Monoclinic TaMo6Cr from first principles

This crystal was derived from VMo6Cr (Cmmm) by replacing V by Ta, then rearranging the Ta and Cr atoms into a pattern of space group C2/m.

How was it computed?
The geometry is from r2SCAN (our DFT code, 500 eV cutoff) under symmetry constraints. Single-point runs followed with the hybrid HSE06 (our DFT code). Values from PBEsol (our DFT code) and the machine-learned potential MACE-MPA-0 follow a separate relaxation.

Computing times, on virtual CPUs of a shared AMD EPYC server
Method | k-points | One run
r2SCAN (our DFT code) | 5×5×4 | 2.7 min on 2 CPUs
r2SCAN (VASP) | 5×5×4 | not given
PBEsol (our DFT code) | 5×5×4 | 1.8 min on 2 CPUs
r2SCAN+rVV10 (our DFT code) | 5×5×4 | 1.9 min on 2 CPUs
HSE06 (our DFT code) | 5×5×4 | 2 min on 16 CPUs
HSE12s (our DFT code) | 5×5×4 | 2.7 min on 16 CPUs
MACE-MPA-0 | n/a | under 1 s on 1 CPU
One run is the wall time to compute the 24-atom cell from scratch, at fixed geometry with those k-points, plus any analysis of its bands, orbitals and charges, which differs between methods.

The properties listed below are for a state with no moment on Cr. HSE06 tends to make a metal's bands too wide and its moments too large, so a GGA is often nearer to measurement. The density of states is a broadened average over interpolated bands, and can be 20% or more from the value at the Fermi level itself. The k-mesh alone can make changes of about 3% in the density of states, so its trend here is hardly resolved.

Where are the atoms?
Monoclinic, C2/m (No. 12), with a = 10.850 Å, b = 8.873 Å, c = 7.683 Å, β = 90.1°
Ta 4i (0.1679, 0, 0.336), 2a (0, 0, 0)
Cr 2b (0, 1/2, 0), 4i (0.6651, 0, 0.329)
Mo 8j (0.0835, 0.258, 0.167), 4f (1/4, 1/4, 1/2), 4i (0.0869, 0, 0.668), 4i (0.4210, 0, 0.334), 4i (0.7445, 0, 0.002), 8j (0.3336, 0.249, 0.167), 4h (0, 0.253, 1/2)

What does the calculation predict?
Property | Method and value
Formation energy (eV/atom) | r2SCAN gives 0.012, PBEsol gives −0.019, MACE-MPA-0 gives −0.004
Volume per atom (Å³) | r2SCAN gives 15.41, PBEsol gives 15.11, MACE-MPA-0 gives 15.59
Bulk modulus (GPa) | MACE-MPA-0 gives 294
Density of states within 0.4 eV of E_F (states/eV per atom) | r2SCAN gives 0.53, HSE06 gives 0.40, PBEsol gives 0.59

It has no band gap in r2SCAN, and the states at the Fermi level are mainly Mo d. It has none in HSE06 or HSE12s either.

What is known of its stability?
At 0 K, PBEsol finds no imaginary vibration at the zone centre.